Triclinic Ba4Sn3SiGe4 from first principles

Ba4Sn3SiGe4 was built from BaSi2 (P-3m1) by making a 2 + 2 superlattice of Si and Ge (11-20) planes, then replacing 75% of the Si by Sn in an ordered pattern.

Method
We optimised the atoms and lattice with plane-wave r2SCAN in VASP. For comparison we relaxed it with PBEsol (GPAW) and the machine-learned potential PET-OMat-S.

Computing times, on virtual CPUs of a shared Intel Xeon server
Method | k-points | One run
r2SCAN (VASP) | 7×5×4 | not given
PBEsol (GPAW) | 7×5×4 | 5.2 min on 8 CPUs
PET-OMat-S | n/a | under 1 s on 1 CPU
One run is the wall time to compute the 12-atom cell from scratch, at fixed geometry with those k-points, plus any analysis of its bands, orbitals and charges, which differs between methods.

The density of states is a broadened average over interpolated bands, and can be 20% or more from the value at the Fermi level itself.

Properties
Formation energy (eV/atom): r2SCAN gives −0.584, PBEsol gives −0.538, PET-OMat-S gives −0.491
Volume per atom (Å³): r2SCAN gives 30.72, PBEsol gives 29.70, PET-OMat-S gives 31.37
Bulk modulus (GPa): PET-OMat-S gives 37
Density of states within 0.4 eV of E_F (states/eV per atom): r2SCAN gives 0.14, PBEsol gives 0.22

It has no band gap in r2SCAN.

Stability
At 0 K, PET-OMat-S finds no imaginary vibration in a supercell of 24 atoms. Its r2SCAN energy of mixing from BaSiGe and BaSnGe in the P2/c structure is +10 meV/atom.

Structure
The crystal is triclinic (P1). Its primitive cell in fractional coordinates:
a, b, c = 5.5, 7.606, 8.813 Å; α, β, γ = 89.89°, 89.95°, 89.67°
Ge 0.5796 0.6699 0.9965
Ge 0.5971 0.16 0.2366
Ge 0.4062 0.3391 0.0112
Ge 0.4114 0.8391 0.2389
Sn 0.5865 0.6811 0.505
Sn 0.5857 0.1571 0.7611
Sn 0.4044 0.3281 0.487
Si 0.4037 0.826 0.7636
Ba 0.0161 0.9969 0.0037
Ba 0.0159 0.9954 0.4975
Ba 0.9836 0.5053 0.2401
Ba 0.0098 0.502 0.759